Relaxed structures: NbVO5

In NbVO5, a fraction x of the Nb atoms was replaced by Ta. Every composition used one cell of 14 atoms with 2 of these sites, and the atoms and the lattice relaxed.

TaVO5 (P1), relaxed in PBEsol:
14
Lattice="1.0231 -3.5864 -3.91 -1.1282 3.5548 -3.9101 6.4555 -0.002 -0.0016" pbc="T T T"
O 4.598 -0.562 -5.895
O 1.61 0.485 -5.943
Ta 2.789 -3.054 -4.103
Ta 1.714 0.517 -4.103
O 4.816 -2.444 -3.9
O 2.742 -1.121 -3.94
O 6.31 -0.046 -3.924
O 3.74 1.127 -3.9
O 1.667 2.45 -3.94
O 5.234 3.525 -3.924
V 4.688 -0.535 -3.581
V 3.612 3.036 -3.581
O 4.65 -0.546 -1.985
O 1.662 0.501 -2.033
